Computed properties of BiAsSe4 (Cm)

BiAsSe4 was modelled from BiVSe4 (Cm; itself made from NbSe2 by substitution) by replacing V by As.

Method
Structure relaxed by PBE in the program VASP. Relaxed separately: the machine-learned potential PET-OMat-S and SCAN (VASP).

Computing times, on virtual CPUs of a shared server
Method | k-points | One run
PBE (VASP) | 10×6×10 | 2 min on 4 CPUs
SCAN (VASP) | 10×6×10 | 3.4 min on 12 CPUs
PET-OMat-S | n/a | under 1 s on 1 CPU
One run is the wall time to compute the 6-atom cell from scratch, at fixed geometry with those k-points, plus any analysis of its bands, orbitals and charges, which differs between methods.

An atom moved by 1.5 Å as the cell relaxed, so its bonds may not be those that it was built with. A machine-learned potential finds that this structure, once disturbed, distorts and gains at least 45 meV per atom. The density of states is a broadened average over interpolated bands, and can be 20% or more from the value at the Fermi level itself.

Properties
Formation energy (eV/atom): PBE gives 0.011, PET-OMat-S gives 0.012
Volume per atom (Å³): PBE gives 28.12, PET-OMat-S gives 27.49, SCAN gives 27.10
Bulk modulus (GPa): PET-OMat-S gives 29
Density of states at E_F (states/eV per atom): PBE gives 0.55, SCAN gives 0.47

It has no band gap in PBE, and the states at the Fermi level are mainly Se p.

Stability
At 0 K, PET-OMat-S finds it unstable, with imaginary vibration in a supercell of 24 atoms (down to 93i cm⁻¹).

Structure
The crystal is monoclinic (Cm). Its primitive cell in extended XYZ format, in Å:
6
Lattice="0 3.822 0 -0.6406 0 7.6509 5.7735 -1.911 -0.0471" pbc="T T T"
As 0.231 1.911 5.997
Se 1.073 1.911 0.679
Se 3.271 0 1.728
Se 1.962 0 5.299
Se 4.002 1.911 5.343
Bi 5.046 1.911 2.507